Relaxed structures: SnGe14Si

In SnGe14Si, every Ge atom was replaced by C or Pb. Each began in the structure of SnGe14Si, and the atoms and the lattice relaxed within its symmetry.

SnGe14Si (R3m), relaxed in PBEsol (VASP):
{"group": "R3m", "cell": {"a": 4.043, "c": 79.117}, "sites": [["Ge", "3a", 0, 0, 0.0913], ["Ge", "3a", 0, 0, 0.2201], ["Ge", "3a", 0, 0, 0.2511], ["Ge", "3a", 0, 0, 0.3422], ["Ge", "3a", 0, 0, 0.3733], ["Ge", "3a", 0, 0, 0.4712], ["Ge", "3a", 0, 0, 0.5021], ["Ge", "3a", 0, 0, 0.5945], ["Ge", "3a", 0, 0, 0.6257], ["Ge", "3a", 0, 0, 0.7167], ["Ge", "3a", 0, 0, 0.7478], ["Ge", "3a", 0, 0, 0.8456], ["Ge", "3a", 0, 0, 0.8766], ["Ge", "3a", 0, 0, 0.9988], ["Si", "3a", 0, 0, 0.9684], ["Sn", "3a", 0, 0, 0.1246]]}

SnC14Si (R3m), unstable to distortion according to a learned potential, relaxed in PBEsol (VASP):
{"group": "R3m", "cell": {"a": 2.634, "c": 58.696}, "sites": [["C", "3a", 0, 0, 0.0772], ["C", "3a", 0, 0, 0.2254], ["C", "3a", 0, 0, 0.2515], ["C", "3a", 0, 0, 0.3414], ["C", "3a", 0, 0, 0.3676], ["C", "3a", 0, 0, 0.4896], ["C", "3a", 0, 0, 0.5149], ["C", "3a", 0, 0, 0.5936], ["C", "3a", 0, 0, 0.6194], ["C", "3a", 0, 0, 0.7095], ["C", "3a", 0, 0, 0.736], ["C", "3a", 0, 0, 0.8572], ["C", "3a", 0, 0, 0.8834], ["C", "3a", 0, 0, 0.9995], ["Si", "3a", 0, 0, 0.967], ["Sn", "3a", 0, 0, 0.1168]]}

SnPb14Si (R3m), unstable to distortion according to a learned potential, relaxed in PBEsol (VASP):
{"group": "R3m", "cell": {"a": 4.796, "c": 94.695}, "sites": [["Pb", "3a", 0, 0, 0.0939], ["Pb", "3a", 0, 0, 0.2203], ["Pb", "3a", 0, 0, 0.2517], ["Pb", "3a", 0, 0, 0.3418], ["Pb", "3a", 0, 0, 0.3732], ["Pb", "3a", 0, 0, 0.468], ["Pb", "3a", 0, 0, 0.4996], ["Pb", "3a", 0, 0, 0.5963], ["Pb", "3a", 0, 0, 0.6282], ["Pb", "3a", 0, 0, 0.7179], ["Pb", "3a", 0, 0, 0.7493], ["Pb", "3a", 0, 0, 0.8441], ["Pb", "3a", 0, 0, 0.8756], ["Pb", "3a", 0, 0, 0.9968], ["Si", "3a", 0, 0, 0.9686], ["Sn", "3a", 0, 0, 0.1247]]}
